Relaxed structures: K2TiWN4

One point defect at a time was put into K2TiWN4: N vacancy; K vacancy (site 1 of 2); Ti-on-W antisite. The perfect cell has 40 atoms. Its lattice was held, and the atoms relaxed.

K2TiWN4 (I-4), relaxed in r2SCAN+D3(BJ)-ATM:
{"group": "I-4", "cell": {"a": 5.73, "c": 8.351}, "sites": [["K", "2a", 0, 0, 0], ["K", "2d", 0, 0.5, 0.75], ["N", "8g", 0.1086, 0.7453, 0.3745], ["Ti", "2b", 0, 0, 0.5], ["W", "2c", 0, 0.5, 0.25]]}

A neutral N vacancy in K2TiWN4 (I-4), 40-atom cell, spin-polarized, relaxed in r2SCAN:
39
Lattice="0 0 8.4025 2.8749 8.6246 4.2013 -8.6246 2.8749 4.2013" pbc="T T T"
K -0.004 0.018 0.084
W -0.001 2.845 2.243
N -0.227 4.031 3.657
K -2.952 2.968 4.129
Ti -0.028 5.848 4.189
N 1.602 6.078 5.153
N -4.33 5.487 5.263
N -1.43 6.367 5.375
N -1.065 0.409 5.656
K -5.596 2.913 6.278
K 0.031 2.932 6.314
K 0.169 8.605 6.347
W -2.853 5.713 6.373
N -3.119 9.781 6.735
N -2.381 4.073 7.115
N -8.053 4.104 7.178
N -3.304 1.169 7.567
N -3.24 6.885 7.771
K 0.001 5.783 8.34
Ti -2.856 8.677 8.286
Ti -2.951 2.818 8.429
K -5.826 5.901 8.404
Ti -8.33 2.874 8.598
N -1.055 8.874 8.909
N -4.586 3.436 9.239
N -4.029 9.172 9.709
N -1.643 2.586 9.803
W -5.958 2.902 10.351
K -2.98 5.761 10.391
W 0.066 8.653 10.386
W -5.611 8.714 10.562
N -0.05 6.898 10.993
N -5.521 6.947 11.12
N -6.331 4.095 11.73
N -5.836 9.78 12.07
Ti -5.877 5.734 12.56
K -2.824 8.543 12.589
N -7.357 6.35 13.643
K -5.869 8.641 14.703

A neutral N vacancy in K2TiWN4 (I-4), 40-atom cell, spin-polarized, relaxed in PBEsol:
39
Lattice="0 0 8.4171 2.8555 8.5665 4.2085 -8.5665 2.8555 4.2085" pbc="T T T"
W 0.014 2.808 2.216
N -0.378 4.044 3.552
K -2.955 2.9 4.059
Ti -0.068 5.789 4.226
K 2.816 8.54 4.252
N -4.315 5.206 5.297
N 1.503 5.83 5.312
N -1.496 6.361 5.345
N -1.083 0.538 5.586
K -5.59 2.858 6.333
K 0.016 2.969 6.302
W -2.87 5.658 6.385
K 0.144 8.492 6.397
N -3.033 9.743 6.735
N -7.888 4.14 7.261
N -2.238 4.162 7.287
N -3.381 1.292 7.426
N -3.41 6.89 7.677
Ti -2.888 8.605 8.268
K 0.039 5.757 8.392
Ti -2.895 2.809 8.451
K -5.811 5.856 8.486
Ti -8.262 2.893 8.619
N -1.089 8.621 8.904
N -4.463 3.455 9.341
N -4.073 9.17 9.65
N -1.564 2.364 9.747
K -2.906 5.752 10.334
W -5.904 2.915 10.369
W 0.065 8.632 10.374
W -5.558 8.633 10.626
N 0.118 6.934 11.138
N -5.283 6.915 11.27
N -6.398 4.121 11.678
N -5.79 9.759 12.096
Ti -5.806 5.661 12.613
K -2.774 8.517 12.618
N -7.268 6.338 13.666
K -5.801 8.568 14.713

A neutral N vacancy in K2TiWN4 (I-4), 40-atom cell, spin-polarized, relaxed in r2SCAN+D3(BJ)-ATM:
39
Lattice="0 0 8.3508 2.8652 8.5956 4.1754 -8.5956 2.8652 4.1754" pbc="T T T"
K -0.004 0.03 0.092
W -0.006 2.839 2.235
N -0.211 4.005 3.666
K -2.941 2.965 4.117
Ti -0.024 5.832 4.158
N 1.616 6.092 5.09
N -4.314 5.51 5.225
N -1.409 6.358 5.354
N -1.048 0.398 5.65
K -5.571 2.915 6.228
K 0.041 2.917 6.286
W -2.836 5.697 6.337
K 0.174 8.59 6.296
N -3.113 9.73 6.681
N -2.383 4.031 7.032
N -8.037 4.075 7.115
N -3.293 1.133 7.557
N -3.205 6.844 7.758
Ti -2.835 8.649 8.239
K -0.003 5.766 8.271
K -5.806 5.883 8.337
Ti -2.952 2.805 8.372
Ti -8.302 2.857 8.548
N -1.036 8.878 8.846
N -4.59 3.434 9.158
N -3.996 9.151 9.666
N -1.657 2.608 9.758
W -5.94 2.885 10.286
K -2.971 5.723 10.348
W 0.066 8.617 10.327
W -5.591 8.689 10.489
N -0.077 6.852 10.895
N -5.523 6.913 11.018
N -6.3 4.066 11.678
N -5.83 9.731 12.009
Ti -5.864 5.723 12.475
K -2.828 8.5 12.505
N -7.342 6.341 13.553
K -5.853 8.612 14.623

A neutral K vacancy (site 1 of 2) in K2TiWN4 (I-4), 40-atom cell, spin-polarized, relaxed in r2SCAN:
{"group": "I-4", "cell": {"a": 12.857, "c": 8.403}, "sites": [["K", "2c", 0, 0.5, 0.25], ["K", "8g", 0.0856, 0.8221, 0.7941], ["K", "8g", 0.1001, 0.295, 0.5069], ["N", "8g", 0.0052, 0.3807, 0.8731], ["N", "8g", 0.0169, 0.2139, 0.1177], ["N", "8g", 0.0859, 0.0866, 0.6263], ["N", "8g", 0.1039, 0.6784, 0.372], ["N", "8g", 0.194, 0.2211, 0.8717], ["Ti", "2b", 0, 0, 0.5], ["Ti", "8g", 0.1018, 0.3042, 0.9962], ["W", "2d", 0, 0.5, 0.75], ["W", "8g", 0.099, 0.7969, 0.2465]]}

A neutral K vacancy (site 1 of 2) in K2TiWN4 (I-4), 40-atom cell, spin-polarized, relaxed in PBEsol:
{"group": "I-4", "cell": {"a": 12.77, "c": 8.417}, "sites": [["K", "2c", 0, 0.5, 0.25], ["K", "8g", 0.0839, 0.8241, 0.7988], ["K", "8g", 0.1, 0.2944, 0.5084], ["N", "8g", 0.0042, 0.3798, 0.8729], ["N", "8g", 0.0176, 0.2134, 0.1164], ["N", "8g", 0.0853, 0.0868, 0.6273], ["N", "8g", 0.1021, 0.6774, 0.3721], ["N", "8g", 0.1954, 0.2217, 0.8721], ["Ti", "2b", 0, 0, 0.5], ["Ti", "8g", 0.1023, 0.3048, 0.9958], ["W", "2d", 0, 0.5, 0.75], ["W", "8g", 0.0988, 0.7964, 0.2461]]}

A neutral K vacancy (site 1 of 2) in K2TiWN4 (I-4), 40-atom cell, spin-polarized, relaxed in r2SCAN+D3(BJ)-ATM:
{"group": "I-4", "cell": {"a": 12.813, "c": 8.351}, "sites": [["K", "2c", 0, 0.5, 0.25], ["K", "8g", 0.087, 0.8205, 0.7908], ["K", "8g", 0.1, 0.2953, 0.5064], ["N", "8g", 0.0039, 0.3802, 0.8734], ["N", "8g", 0.0171, 0.2123, 0.1171], ["N", "8g", 0.0854, 0.0883, 0.6256], ["N", "8g", 0.1029, 0.6778, 0.3719], ["N", "8g", 0.1954, 0.2223, 0.8712], ["Ti", "2b", 0, 0, 0.5], ["Ti", "8g", 0.1016, 0.3041, 0.9962], ["W", "2d", 0, 0.5, 0.75], ["W", "8g", 0.0994, 0.797, 0.2465]]}

A neutral Ti-on-W antisite in K2TiWN4 (I-4), 40-atom cell, spin-polarized, relaxed in r2SCAN:
{"group": "I-4", "cell": {"a": 12.857, "c": 8.403}, "sites": [["K", "2b", 0, 0, 0.5], ["K", "2d", 0, 0.5, 0.75], ["K", "8g", 0.0989, 0.3051, 0.0154], ["K", "8g", 0.1, 0.8014, 0.2473], ["N", "8g", 0.0135, 0.3761, 0.3701], ["N", "8g", 0.0185, 0.2068, 0.6217], ["N", "8g", 0.0807, 0.0923, 0.1269], ["N", "8g", 0.1035, 0.681, 0.877], ["N", "8g", 0.1972, 0.2186, 0.3725], ["Ti", "2a", 0, 0, 0], ["Ti", "2c", 0, 0.5, 0.25], ["Ti", "8g", 0.1024, 0.2994, 0.4983], ["W", "8g", 0.0989, 0.7989, 0.7506]]}

A neutral Ti-on-W antisite in K2TiWN4 (I-4), 40-atom cell, spin-polarized, relaxed in PBEsol:
{"group": "I-4", "cell": {"a": 12.77, "c": 8.417}, "sites": [["K", "2a", 0, 0, 0], ["K", "2d", 0, 0.5, 0.75], ["K", "8g", 0.0988, 0.8054, 0.265], ["K", "8g", 0.1, 0.3011, 0.498], ["N", "8g", 0.0123, 0.8761, 0.6213], ["N", "8g", 0.0192, 0.7056, 0.8719], ["N", "8g", 0.0797, 0.5935, 0.3767], ["N", "8g", 0.1027, 0.1802, 0.1268], ["N", "8g", 0.1978, 0.7197, 0.6222], ["Ti", "2b", 0, 0, 0.5], ["Ti", "2c", 0, 0.5, 0.25], ["Ti", "8g", 0.1021, 0.7997, 0.7482], ["W", "8g", 0.099, 0.2991, 0.0006]]}

A neutral Ti-on-W antisite in K2TiWN4 (I-4), 40-atom cell, spin-polarized, relaxed in r2SCAN+D3(BJ)-ATM:
{"group": "I-4", "cell": {"a": 12.813, "c": 8.351}, "sites": [["K", "2b", 0, 0, 0.5], ["K", "2d", 0, 0.5, 0.75], ["K", "8g", 0.099, 0.305, 0.0163], ["K", "8g", 0.0999, 0.8017, 0.2476], ["N", "8g", 0.0128, 0.3752, 0.3691], ["N", "8g", 0.019, 0.2058, 0.621], ["N", "8g", 0.0803, 0.0933, 0.1269], ["N", "8g", 0.102, 0.6804, 0.8776], ["N", "8g", 0.1988, 0.2191, 0.3726], ["Ti", "2a", 0, 0, 0], ["Ti", "2c", 0, 0.5, 0.25], ["Ti", "8g", 0.1026, 0.2994, 0.4981], ["W", "8g", 0.0988, 0.7987, 0.7505]]}
